Crystal record: CaLaPt2Si4 (Amm2)

This crystal was built from CaLaNi2Si4 (Amm2) by replacing Ni by Pt.

Structure relaxed by r2SCAN in a DFT program. Relaxed separately: the hybrid HSE06, PBEsol and the machine-learned potential PET-OMat-S.

Computing times, on virtual CPUs of a shared AMD EPYC server
Method | k-points | One run
r2SCAN | 9×8×8 | 2.3 min on 1 CPU
PBEsol | 9×8×8 | 81 s on 1 CPU
r2SCAN+rVV10 | 9×8×8 | 83 s on 1 CPU
HSE06 | 7×7×7 | 79 s on 6 CPUs
HSE12 | 7×7×7 | 81 s on 6 CPUs
PET-OMat-S | n/a | under 1 s on 1 CPU
One run is the wall time to compute the 8-atom cell from scratch, at fixed geometry with those k-points, plus any analysis of its bands, orbitals and charges, which differs between methods.

HSE06 tends to make a metal's bands too wide and its moments too large, so a GGA is often nearer to measurement. The density of states is a broadened average over interpolated bands, and can be 20% or more from the value at the Fermi level itself.

Property | Method and value
Formation energy (eV/atom) | r2SCAN gives −0.969, HSE06 gives −0.989, PBEsol gives −0.959, PET-OMat-S gives −0.916
Volume per atom (Å³) | r2SCAN gives 19.20, HSE06 gives 19.07, PBEsol gives 18.81, PET-OMat-S gives 19.42
Bulk modulus (GPa) | r2SCAN gives 115, PBEsol gives 117, PET-OMat-S gives 104
Density of states at E_F (states/eV per atom) | r2SCAN gives 0.38, HSE06 gives 0.31, PBEsol gives 0.39
Shear modulus (GPa) | r2SCAN gives 53, PBEsol gives 52, PET-OMat-S gives 43
Debye temperature from elasticity (K) | r2SCAN gives 334, PBEsol gives 329, PET-OMat-S gives 303
Highest phonon at Γ (cm⁻¹) | PBEsol gives 382, PET-OMat-S gives 372

It has no band gap in r2SCAN. It has none in HSE06 or HSE12 either.

At 0 K, PBEsol finds no imaginary vibration at the zone centre.

The crystal is orthorhombic, Amm2 (No. 38), with a = 4.184 Å, b = 4.320 Å, c = 17.000 Å. Its sites are Si 2a (0, 0, 0.3568), 2a (0, 0, 0.6429), 2b (1/2, 0, 0.5689), 2b (1/2, 0, 0.8592); Ca 2a (0, 0, 0.0010); Pt 2a (0, 0, 0.7858), 2b (1/2, 0, 0.4280); La 2b (1/2, 0, 0.2113).